Relaxed structures: HfZr2Se2Te4

Sheets with different numbers of (001) layers were taken from layered HfZr2Se2Te4, stacked as in the bulk. Indices refer to the conventional cell of the ordered crystal (Cm). Each sheet stands free in vacuum, and its atoms and in-plane lattice relaxed.

HfZr2Se2Te4 (Cm), relaxed in rVV10:
{"group": "Cm", "cell": {"a": 20.455, "b": 3.945, "c": 6.638, "beta": 90.35}, "sites": [["Hf", "2a", 0.4974, 0.5, 0.0075], ["Se", "2a", 0.2242, 0, 0.2457], ["Se", "2a", 0.3891, 0.5, 0.2393], ["Te", "2a", 0.055, 0.5, 0.2766], ["Te", "2a", 0.1108, 0, 0.7396], ["Te", "2a", 0.2778, 0.5, 0.7283], ["Te", "2a", 0.4432, 0, 0.7304], ["Zr", "2a", 0.1698, 0.5, 0.0159], ["Zr", "2a", 0.3327, 0, 0.0166]]}

A sheet of HfZr2Se2Te4 (Cm), 1 layer, relaxed in r2SCAN+D3(BJ):
9
Lattice="3.9273 -0.0006 0 -1.9622 10.1908 0 0 0 16.6334" pbc="T T F"
Te 0.001 9.073 6.482
Se 0 2.284 6.805
Se 1.964 5.627 6.779
Hf 0 0.045 8.245
Zr 0.001 6.747 8.234
Zr 1.964 3.4 8.258
Te 1.965 7.951 10.027
Te 1.964 1.104 10.063
Te 0.001 4.529 10.109

A sheet of HfZr2Se2Te4 (Cm), 1 layer, relaxed in rVV10:
9
Lattice="3.9468 -0.0006 0 -1.9719 10.2259 0 0 0 16.6334" pbc="T T F"
Te 0.001 9.102 6.45
Se 1.974 5.652 6.74
Se 0 2.29 6.764
Hf 0 0.046 8.246
Zr 1.974 3.416 8.247
Zr 0.001 6.769 8.233
Te 1.974 1.114 10.106
Te 0.001 4.54 10.146
Te 1.975 7.973 10.07

A sheet of HfZr2Se2Te4 (Cm), 2 layers, relaxed in r2SCAN+D3(BJ):
18
Lattice="3.9208 -0.0017 0 -1.9619 10.175 0 0 0 23.2634" pbc="T T F"
Te -0.005 9.07 6.483
Se -0.004 2.283 6.805
Se 1.956 5.615 6.761
Zr -0.003 6.736 8.219
Hf -0.002 0.051 8.256
Zr 1.959 3.401 8.258
Te 1.957 7.926 10.011
Te 1.958 1.117 10.068
Te -0.003 4.53 10.11
Te -0.002 9.019 13.153
Se -0.001 2.222 13.415
Se 1.959 5.583 13.394
Hf 0 0.005 14.901
Zr 1.961 3.353 14.862
Zr 0 6.689 14.873
Te 1.961 1.08 16.708
Te 0 4.466 16.727
Te 1.96 7.887 16.673

A sheet of HfZr2Se2Te4 (Cm), 2 layers, relaxed in rVV10:
18
Lattice="3.9445 -0.0017 0 -1.9737 10.2248 0 0 0 23.2634" pbc="T T F"
Te -0.005 9.109 6.442
Se 1.967 5.643 6.71
Se -0.004 2.289 6.756
Hf -0.002 0.048 8.25
Zr 1.97 3.419 8.237
Zr -0.003 6.762 8.206
Te 1.969 7.954 10.041
Te 1.97 1.129 10.101
Te -0.002 4.546 10.138
Te -0.002 9.064 13.134
Se -0.001 2.236 13.382
Se 1.97 5.617 13.361
Hf 0.001 0.01 14.914
Zr 1.973 3.377 14.863
Zr 0 6.721 14.882
Te 1.972 7.923 16.724
Te 1.973 1.095 16.761
Te 0.001 4.488 16.774
